Relaxed structures: Ga3BN3P

In Ga3BN3P at 9 GPa, every P atom was replaced by As or Sb. Each began in the structure of Ga3BN3P, and the atoms and the lattice relaxed at 9 GPa within its symmetry.

Ga3BN3As (Cm), at 9 GPa, relaxed in r2SCAN (VASP):
{"group": "Cm", "cell": {"a": 11.983, "b": 3.106, "c": 5.644, "beta": 117.11}, "sites": [["As", "2a", 0.1824, 0, 0.8191], ["B", "2a", 0.2608, 0, 0.5714], ["Ga", "2a", 0.0126, 0.5, 0.1765], ["Ga", "2a", 0.2729, 0.5, 0.1423], ["Ga", "2a", 0.4705, 0.5, 0.6453], ["N", "2a", 0.2069, 0.5, 0.3946], ["N", "2a", 0.4038, 0, 0.7332], ["N", "2a", 0.45, 0.5, 0.2778]]}

Ga3BN3As (Cm), at 9 GPa, relaxed in PBEsol (VASP):
{"group": "Cm", "cell": {"a": 12.135, "b": 2.939, "c": 5.736, "beta": 115.69}, "sites": [["As", "2a", 0.1791, 0, 0.8119], ["B", "2a", 0.2602, 0, 0.5637], ["Ga", "2a", 0.0148, 0.5, 0.1673], ["Ga", "2a", 0.278, 0.5, 0.1569], ["Ga", "2a", 0.4697, 0.5, 0.6439], ["N", "2a", 0.2112, 0.5, 0.4043], ["N", "2a", 0.3979, 0, 0.7278], ["N", "2a", 0.4491, 0.5, 0.2842]]}

Ga3BN3Sb (Cm), at 9 GPa, relaxed in r2SCAN (VASP):
{"group": "Cm", "cell": {"a": 12.577, "b": 2.928, "c": 6.261, "beta": 115.66}, "sites": [["B", "2a", 0.2536, 0, 0.503], ["Ga", "2a", 0.0327, 0.5, 0.2136], ["Ga", "2a", 0.298, 0.5, 0.1817], ["Ga", "2a", 0.466, 0.5, 0.7936], ["N", "2a", 0.2049, 0.5, 0.3705], ["N", "2a", 0.3769, 0, 0.637], ["N", "2a", 0.4581, 0.5, 0.2688], ["Sb", "2a", 0.1697, 0, 0.7919]]}

Ga3BN3Sb (Cm), at 9 GPa, relaxed in PBEsol (VASP):
{"group": "Cm", "cell": {"a": 12.733, "b": 2.91, "c": 6.092, "beta": 116.96}, "sites": [["B", "2a", 0.2454, 0, 0.5039], ["Ga", "2a", 0.0277, 0.5, 0.2026], ["Ga", "2a", 0.308, 0.5, 0.2218], ["Ga", "2a", 0.4672, 0.5, 0.7689], ["N", "2a", 0.1971, 0.5, 0.3705], ["N", "2a", 0.3724, 0, 0.5985], ["N", "2a", 0.4644, 0.5, 0.2862], ["Sb", "2a", 0.1778, 0, 0.8076]]}
